Trigonal SnZnSe2 from first principles

This crystal was built from PbZnSe2 (R-3m; itself made from PbTe by substitution) by replacing Pb by Sn.

VASP relaxed the cell in PBE, with PBE PAW potentials (Zn, Se, Sn_d), a 450 eV cutoff, Gaussian smearing of 0.1 eV. A copy was also relaxed with the machine-learned potential PET-MAD-S 1.6.

Computing times, on virtual CPUs of a shared server
Method | k-points | One run
PBE (VASP) | 10×10×10 | 83 s on 1 CPU
PET-MAD-S 1.6 | n/a | under 1 s on 1 CPU
One run is the wall time to compute the 4-atom cell from scratch, at fixed geometry with those k-points, plus any analysis of its bands, orbitals and charges, which differs between methods.

A machine-learned potential finds that this structure, once disturbed, distorts and gains at least 112 meV per atom. The density of states is a broadened average over interpolated bands, and can be 20% or more from the value at the Fermi level itself.

Trigonal, R-3m (No. 166, hexagonal axes), with a = 4.042 Å, c = 19.853 Å
Zn 3a (0, 0, 0)
Se 6c (0, 0, 0.2613)
Sn 3b (0, 0, 1/2)

Formation energy (eV/atom): PBE gives −0.391, PET-MAD-S 1.6 gives −0.457
Volume per atom (Å³): PBE gives 23.41, PET-MAD-S 1.6 gives 22.67
Bulk modulus (GPa): PET-MAD-S 1.6 gives 63
Density of states at E_F (states/eV per atom): PBE gives 0.13

It has no band gap in PBE.

At 0 K, PET-MAD-S 1.6 finds it unstable, with imaginary vibration at the zone centre (down to 62i cm⁻¹).